Computed properties of Cs2Na2OBr2 (I4/mmm)

Cs2Na2OBr2 was modelled from Rb2Na2OBr2 (I4/mmm; itself made from Na4OBr2 by substitution) by replacing Rb by Cs.

The geometry is from PBE+D3(BJ) (VASP, 520 eV cutoff) under symmetry constraints. Single-point runs followed with the hybrid HSE06@PBE (GPAW) and r2SCAN+D4 (VASP).

Computing times, on virtual CPUs of a shared server
Method | k-points | One run
PBE+D3(BJ) (VASP) | 5×5×5 | not given
r2SCAN+D4 (VASP) | 5×5×5 | not given
HSE06@PBE (GPAW) | 3×3×3 | 2.2 min on 4 CPUs
One run is the wall time to compute the 7-atom cell from scratch, at fixed geometry with those k-points, plus any analysis of its bands, orbitals and charges, which differs between methods.

A machine-learned potential finds that this structure, once disturbed, distorts and gains at least 106 meV per atom. The formation energy's elemental references include the Br2 molecule.

{"space_group": "I4/mmm (No. 139)", "abc_angstrom": [5.957, 5.957, 14.244], "angles": [90, 90, 90], "sites": [["O", "2a", 0, 0, 0], ["Na", "4e", 0, 0, 0.1522], ["Br", "4e", 0, 0, 0.3439], ["Cs", "4c", 0, 0.5, 0]]}

Property | Method and value
Band gap (eV) | PBE+D3(BJ) gives 0.97, HSE06@PBE gives 2.39, r2SCAN+D4 gives 1.30
Formation energy (eV/atom) | PBE+D3(BJ) gives −1.464
Volume per atom (Å³) | PBE+D3(BJ) gives 36.10
Harmonic-mean electron mass (m_e) | PBE+D3(BJ) gives 0.396

In PBE+D3(BJ) the gap is direct; the valence edge is mainly O p; the conduction edge is mainly Na s and Br s.